Relaxed structures: GeC3

In GeC3, every Ge atom was replaced by Si or Sn. Each began in the structure of GeC3, and the atoms and the lattice relaxed within its symmetry.

SiC3 (Imm2), relaxed in PBEsol (VASP):
{"group": "Imm2", "cell": {"a": 2.778, "b": 9.424, "c": 4.92}, "sites": [["C", "4d", 0, 0.0839, 0.6927], ["C", "4d", 0, 0.3614, 0.3396], ["C", "4d", 0, 0.4158, 0.6349], ["Si", "4d", 0, 0.1575, 0.3328]]}

SnC3 (Imm2), unstable to distortion according to a learned potential, relaxed in PBEsol (VASP):
{"group": "Imm2", "cell": {"a": 2.75, "b": 10.768, "c": 5.65}, "sites": [["C", "4d", 0, 0.0716, 0.7182], ["C", "4d", 0, 0.3836, 0.3415], ["C", "4d", 0, 0.4353, 0.5857], ["Sn", "4d", 0, 0.1685, 0.3546]]}

SiC3 (Imm2), held on the lattice of GeC3, relaxed in PBEsol (VASP):
{"group": "Imm2", "cell": {"a": 2.828, "b": 9.652, "c": 5.037}, "sites": [["C", "4d", 0, 0.0834, 0.307], ["C", "4d", 0, 0.3617, 0.6592], ["C", "4d", 0, 0.4159, 0.3657], ["Si", "4d", 0, 0.1568, 0.6681]]}
